Relaxed structures: Cd2Hg4STe5

A uniaxial stress strained Cd2Hg4STe5 along [1-100]. Positive strain is tensile. Indices refer to the conventional cell of the ordered crystal (P3m1). The atoms and the rest of the lattice relaxed, so that the only stress is the imposed one.

Cd2Hg4STe5 (P3m1), relaxed in SOGGA (VASP):
{"group": "P3m1", "cell": {"a": 4.512, "c": 22.074}, "sites": [["Cd", "1a", 0, 0, 0.5128], ["Cd", "1c", "2/3", "1/3", 0.3416], ["Hg", "1a", 0, 0, 0.998], ["Hg", "1b", "1/3", "2/3", 0.1701], ["Hg", "1b", "1/3", "2/3", 0.6531], ["Hg", "1c", "2/3", "1/3", 0.8258], ["S", "1a", 0, 0, 0.6267], ["Te", "1a", 0, 0, 0.1243], ["Te", "1b", "1/3", "2/3", 0.2965], ["Te", "1b", "1/3", "2/3", 0.7809], ["Te", "1c", "2/3", "1/3", 0.4678], ["Te", "1c", "2/3", "1/3", 0.9524]]}

Cd2Hg4STe5 (P3m1), relaxed in r2SCAN+SOC (our DFT code):
{"group": "P3m1", "cell": {"a": 4.562, "c": 22.316}, "sites": [["Cd", "1a", 0, 0, 0.513], ["Cd", "1c", "2/3", "1/3", 0.3413], ["Hg", "1a", 0, 0, 0.9979], ["Hg", "1b", "1/3", "2/3", 0.1697], ["Hg", "1b", "1/3", "2/3", 0.6538], ["Hg", "1c", "2/3", "1/3", 0.8259], ["S", "1a", 0, 0, 0.6267], ["Te", "1a", 0, 0, 0.1241], ["Te", "1b", "1/3", "2/3", 0.296], ["Te", "1b", "1/3", "2/3", 0.7814], ["Te", "1c", "2/3", "1/3", 0.4678], ["Te", "1c", "2/3", "1/3", 0.9524]]}

Cd2Hg4STe5 (P3m1), +0.5% uniaxial strain along [1-100], relaxed in r2SCAN (our DFT code):
{"group": "Cm", "cell": {"a": 7.961, "b": 4.56, "c": 22.344, "beta": 90.23}, "sites": [["Cd", "2a", 0, 0, 0.4875], ["Cd", "2a", 0.3336, 0, 0.6585], ["Hg", "2a", 0.0008, 0, 0.002], ["Hg", "2a", 0.1649, 0.5, 0.3467], ["Hg", "2a", 0.1676, 0.5, 0.8298], ["Hg", "2a", 0.3349, 0, 0.1743], ["S", "2a", 0.499, 0.5, 0.3739], ["Te", "2a", 0.1662, 0.5, 0.7032], ["Te", "2a", 0.1673, 0.5, 0.2189], ["Te", "2a", 0.3327, 0, 0.5321], ["Te", "2a", 0.3332, 0, 0.0475], ["Te", "2a", 0.4998, 0.5, 0.8755]]}

Cd2Hg4STe5 (P3m1), +0.5% uniaxial strain along [1-100], relaxed in PBEsol (our DFT code):
{"group": "Cm", "cell": {"a": 7.882, "b": 4.514, "c": 22.129, "beta": 90.22}, "sites": [["Cd", "2a", 0.0002, 0, 0.4875], ["Cd", "2a", 0.3337, 0, 0.6585], ["Hg", "2a", 0.0007, 0, 0.002], ["Hg", "2a", 0.1658, 0.5, 0.3469], ["Hg", "2a", 0.1674, 0.5, 0.8297], ["Hg", "2a", 0.3344, 0, 0.1743], ["S", "2a", 0.4992, 0.5, 0.3738], ["Te", "2a", 0.1662, 0.5, 0.7032], ["Te", "2a", 0.1669, 0.5, 0.219], ["Te", "2a", 0.3328, 0, 0.5322], ["Te", "2a", 0.3331, 0, 0.0475], ["Te", "2a", 0.4997, 0.5, 0.8755]]}

Cd2Hg4STe5 (P3m1), +0.5% uniaxial strain along [1-100], relaxed in SOGGA (VASP):
{"group": "Cm", "cell": {"a": 7.854, "b": 4.498, "c": 22.056, "beta": 90.23}, "sites": [["Cd", "2a", 0.3336, 0, 0.6585], ["Cd", "2a", 0.4999, 0.5, 0.4873], ["Hg", "2a", 0.0009, 0, 0.0021], ["Hg", "2a", 0.1653, 0.5, 0.3469], ["Hg", "2a", 0.1676, 0.5, 0.8299], ["Hg", "2a", 0.3348, 0, 0.1743], ["S", "2a", 0.4988, 0.5, 0.3733], ["Te", "2a", 0.1661, 0.5, 0.7034], ["Te", "2a", 0.1673, 0.5, 0.219], ["Te", "2a", 0.3325, 0, 0.5322], ["Te", "2a", 0.3333, 0, 0.0475], ["Te", "2a", 0.4999, 0.5, 0.8756]]}

Cd2Hg4STe5 (P3m1), +0.5% uniaxial strain along [1-100], relaxed in r2SCAN+SOC (our DFT code):
{"group": "Cm", "cell": {"a": 7.94, "b": 4.55, "c": 22.293, "beta": 90.22}, "sites": [["Cd", "2a", 0.3337, 0, 0.6587], ["Cd", "2a", 0.5, 0.5, 0.487], ["Hg", "2a", 0.0007, 0, 0.0022], ["Hg", "2a", 0.1647, 0.5, 0.3462], ["Hg", "2a", 0.1674, 0.5, 0.8304], ["Hg", "2a", 0.3349, 0, 0.1742], ["S", "2a", 0.4989, 0.5, 0.3732], ["Te", "2a", 0.1663, 0.5, 0.704], ["Te", "2a", 0.1674, 0.5, 0.2186], ["Te", "2a", 0.3327, 0, 0.5322], ["Te", "2a", 0.3334, 0, 0.0475], ["Te", "2a", 0.5, 0.5, 0.8758]]}

Cd2Hg4STe5 (P3m1), +1% uniaxial strain along [1-100], relaxed in r2SCAN (our DFT code):
{"group": "Cm", "cell": {"a": 8.001, "b": 4.548, "c": 22.322, "beta": 90.44}, "sites": [["Cd", "2a", 0.0001, 0, 0.4876], ["Cd", "2a", 0.3339, 0, 0.6586], ["Hg", "2a", 0.0015, 0, 0.0021], ["Hg", "2a", 0.163, 0.5, 0.3467], ["Hg", "2a", 0.1683, 0.5, 0.8299], ["Hg", "2a", 0.3365, 0, 0.1744], ["S", "2a", 0.4979, 0.5, 0.3739], ["Te", "2a", 0.1658, 0.5, 0.7031], ["Te", "2a", 0.168, 0.5, 0.2189], ["Te", "2a", 0.3321, 0, 0.5321], ["Te", "2a", 0.3332, 0, 0.0474], ["Te", "2a", 0.4997, 0.5, 0.8754]]}

Cd2Hg4STe5 (P3m1), +1% uniaxial strain along [1-100], relaxed in PBEsol (our DFT code):
{"group": "Cm", "cell": {"a": 7.921, "b": 4.503, "c": 22.107, "beta": 90.43}, "sites": [["Cd", "2a", 0.0004, 0, 0.4876], ["Cd", "2a", 0.334, 0, 0.6585], ["Hg", "2a", 0.0012, 0, 0.0021], ["Hg", "2a", 0.1648, 0.5, 0.347], ["Hg", "2a", 0.168, 0.5, 0.8298], ["Hg", "2a", 0.3355, 0, 0.1744], ["S", "2a", 0.4985, 0.5, 0.3737], ["Te", "2a", 0.1658, 0.5, 0.7031], ["Te", "2a", 0.1672, 0.5, 0.2189], ["Te", "2a", 0.3323, 0, 0.5321], ["Te", "2a", 0.3328, 0, 0.0474], ["Te", "2a", 0.4994, 0.5, 0.8754]]}

Cd2Hg4STe5 (P3m1), +1% uniaxial strain along [1-100], relaxed in SOGGA (VASP):
{"group": "Cm", "cell": {"a": 7.893, "b": 4.486, "c": 22.033, "beta": 90.44}, "sites": [["Cd", "2a", 0.3339, 0, 0.6586], ["Cd", "2a", 0.4998, 0.5, 0.4874], ["Hg", "2a", 0.0016, 0, 0.0022], ["Hg", "2a", 0.1639, 0.5, 0.347], ["Hg", "2a", 0.1683, 0.5, 0.83], ["Hg", "2a", 0.3363, 0, 0.1744], ["S", "2a", 0.4978, 0.5, 0.3732], ["Te", "2a", 0.1657, 0.5, 0.7033], ["Te", "2a", 0.1678, 0.5, 0.2189], ["Te", "2a", 0.3318, 0, 0.5321], ["Te", "2a", 0.3333, 0, 0.0475], ["Te", "2a", 0.4997, 0.5, 0.8755]]}

Cd2Hg4STe5 (P3m1), +1% uniaxial strain along [1-100], relaxed in r2SCAN+SOC (our DFT code):
{"group": "Cm", "cell": {"a": 7.98, "b": 4.54, "c": 22.27, "beta": 90.44}, "sites": [["Cd", "2a", 0.334, 0, 0.6588], ["Cd", "2a", 0.5, 0.5, 0.4871], ["Hg", "2a", 0.0015, 0, 0.0023], ["Hg", "2a", 0.1623, 0.5, 0.3462], ["Hg", "2a", 0.1681, 0.5, 0.8305], ["Hg", "2a", 0.3365, 0, 0.1743], ["S", "2a", 0.4977, 0.5, 0.3732], ["Te", "2a", 0.1661, 0.5, 0.7039], ["Te", "2a", 0.1682, 0.5, 0.2185], ["Te", "2a", 0.3321, 0, 0.5321], ["Te", "2a", 0.3335, 0, 0.0474], ["Te", "2a", 0.5, 0.5, 0.8758]]}

Cd2Hg4STe5 (P3m1), +1.5% uniaxial strain along [1-100], relaxed in r2SCAN (our DFT code):
{"group": "Cm", "cell": {"a": 8.041, "b": 4.538, "c": 22.298, "beta": 90.65}, "sites": [["Cd", "2a", 0.0002, 0, 0.4877], ["Cd", "2a", 0.3342, 0, 0.6587], ["Hg", "2a", 0.0022, 0, 0.0022], ["Hg", "2a", 0.1605, 0.5, 0.3466], ["Hg", "2a", 0.169, 0.5, 0.83], ["Hg", "2a", 0.3382, 0, 0.1746], ["S", "2a", 0.4969, 0.5, 0.3739], ["Te", "2a", 0.1655, 0.5, 0.703], ["Te", "2a", 0.1689, 0.5, 0.2188], ["Te", "2a", 0.3315, 0, 0.532], ["Te", "2a", 0.3332, 0, 0.0473], ["Te", "2a", 0.4997, 0.5, 0.8753]]}

Cd2Hg4STe5 (P3m1), +1.5% uniaxial strain along [1-100], relaxed in PBEsol (our DFT code):
{"group": "Cm", "cell": {"a": 7.961, "b": 4.493, "c": 22.082, "beta": 90.64}, "sites": [["Cd", "2a", 0.0006, 0, 0.4877], ["Cd", "2a", 0.3343, 0, 0.6586], ["Hg", "2a", 0.0017, 0, 0.0022], ["Hg", "2a", 0.1638, 0.5, 0.347], ["Hg", "2a", 0.1684, 0.5, 0.8299], ["Hg", "2a", 0.3365, 0, 0.1745], ["S", "2a", 0.4979, 0.5, 0.3737], ["Te", "2a", 0.1656, 0.5, 0.703], ["Te", "2a", 0.1675, 0.5, 0.2189], ["Te", "2a", 0.3319, 0, 0.532], ["Te", "2a", 0.3326, 0, 0.0473], ["Te", "2a", 0.4992, 0.5, 0.8753]]}

Cd2Hg4STe5 (P3m1), +1.5% uniaxial strain along [1-100], relaxed in SOGGA (VASP):
{"group": "Cm", "cell": {"a": 7.932, "b": 4.476, "c": 22.008, "beta": 90.64}, "sites": [["Cd", "2a", 0.3341, 0, 0.6587], ["Cd", "2a", 0.4996, 0.5, 0.4874], ["Hg", "2a", 0.0025, 0, 0.0023], ["Hg", "2a", 0.1621, 0.5, 0.347], ["Hg", "2a", 0.1691, 0.5, 0.8301], ["Hg", "2a", 0.3378, 0, 0.1745], ["S", "2a", 0.4966, 0.5, 0.3732], ["Te", "2a", 0.1654, 0.5, 0.7032], ["Te", "2a", 0.1686, 0.5, 0.2188], ["Te", "2a", 0.3309, 0, 0.532], ["Te", "2a", 0.3334, 0, 0.0474], ["Te", "2a", 0.4998, 0.5, 0.8754]]}

Cd2Hg4STe5 (P3m1), +1.5% uniaxial strain along [1-100], relaxed in r2SCAN+SOC (our DFT code):
{"group": "Cm", "cell": {"a": 8.02, "b": 4.529, "c": 22.246, "beta": 90.65}, "sites": [["Cd", "2a", 0, 0, 0.4872], ["Cd", "2a", 0.3344, 0, 0.6589], ["Hg", "2a", 0.0023, 0, 0.0024], ["Hg", "2a", 0.159, 0.5, 0.3462], ["Hg", "2a", 0.1689, 0.5, 0.8306], ["Hg", "2a", 0.3385, 0, 0.1744], ["S", "2a", 0.4965, 0.5, 0.3731], ["Te", "2a", 0.0001, 0, 0.8757], ["Te", "2a", 0.1658, 0.5, 0.7038], ["Te", "2a", 0.1694, 0.5, 0.2184], ["Te", "2a", 0.3315, 0, 0.532], ["Te", "2a", 0.3337, 0, 0.0473]]}

Cd2Hg4STe5 (P3m1), +1.5% uniaxial strain along [1-100], other dimensions held, relaxed in r2SCAN (our DFT code):
{"group": "Cm", "cell": {"a": 8.041, "b": 4.574, "c": 22.362, "beta": 90.0}, "sites": [["Cd", "2a", 0.0003, 0, 0.4878], ["Cd", "2a", 0.3343, 0, 0.6587], ["Hg", "2a", 0.0018, 0, 0.0022], ["Hg", "2a", 0.1634, 0.5, 0.3465], ["Hg", "2a", 0.1686, 0.5, 0.83], ["Hg", "2a", 0.3365, 0, 0.1745], ["S", "2a", 0.4983, 0.5, 0.3741], ["Te", "2a", 0.1656, 0.5, 0.703], ["Te", "2a", 0.1674, 0.5, 0.2186], ["Te", "2a", 0.3317, 0, 0.532], ["Te", "2a", 0.3328, 0, 0.0472], ["Te", "2a", 0.4994, 0.5, 0.8753]]}

Cd2Hg4STe5 (P3m1), +1.5% uniaxial strain along [1-100], other dimensions held, relaxed in PBEsol (our DFT code):
{"group": "Cm", "cell": {"a": 7.96, "b": 4.528, "c": 22.148, "beta": 90.0}, "sites": [["Cd", "2a", 0.0005, 0, 0.4878], ["Cd", "2a", 0.3344, 0, 0.6587], ["Hg", "2a", 0.0015, 0, 0.0022], ["Hg", "2a", 0.1652, 0.5, 0.3468], ["Hg", "2a", 0.1683, 0.5, 0.83], ["Hg", "2a", 0.3356, 0, 0.1744], ["S", "2a", 0.4987, 0.5, 0.3739], ["Te", "2a", 0.1656, 0.5, 0.703], ["Te", "2a", 0.1667, 0.5, 0.2187], ["Te", "2a", 0.3318, 0, 0.5321], ["Te", "2a", 0.3325, 0, 0.0472], ["Te", "2a", 0.4991, 0.5, 0.8753]]}

Cd2Hg4STe5 (P3m1), +1.5% uniaxial strain along [1-100], other dimensions held, relaxed in SOGGA (VASP):
{"group": "Cm", "cell": {"a": 7.932, "b": 4.512, "c": 22.074, "beta": 90.0}, "sites": [["Cd", "2a", 0.3342, 0, 0.6588], ["Cd", "2a", 0.5, 0.5, 0.4876], ["Hg", "2a", 0.0018, 0, 0.0023], ["Hg", "2a", 0.1645, 0.5, 0.3468], ["Hg", "2a", 0.1687, 0.5, 0.8302], ["Hg", "2a", 0.3365, 0, 0.1744], ["S", "2a", 0.4981, 0.5, 0.3734], ["Te", "2a", 0.1654, 0.5, 0.7033], ["Te", "2a", 0.1673, 0.5, 0.2186], ["Te", "2a", 0.3313, 0, 0.5321], ["Te", "2a", 0.3328, 0, 0.0473], ["Te", "2a", 0.4994, 0.5, 0.8754]]}

Cd2Hg4STe5 (P3m1), +1.5% uniaxial strain along [1-100], other dimensions held, relaxed in r2SCAN+SOC (our DFT code):
{"group": "Cm", "cell": {"a": 8.019, "b": 4.562, "c": 22.315, "beta": 90.0}, "sites": [["Cd", "2a", 0.0003, 0, 0.4873], ["Cd", "2a", 0.3345, 0, 0.659], ["Hg", "2a", 0.0018, 0, 0.0024], ["Hg", "2a", 0.1625, 0.5, 0.3461], ["Hg", "2a", 0.1685, 0.5, 0.8306], ["Hg", "2a", 0.3366, 0, 0.1743], ["S", "2a", 0.498, 0.5, 0.3733], ["Te", "2a", 0.1659, 0.5, 0.7038], ["Te", "2a", 0.1676, 0.5, 0.2182], ["Te", "2a", 0.3317, 0, 0.5321], ["Te", "2a", 0.333, 0, 0.0473], ["Te", "2a", 0.4997, 0.5, 0.8757]]}
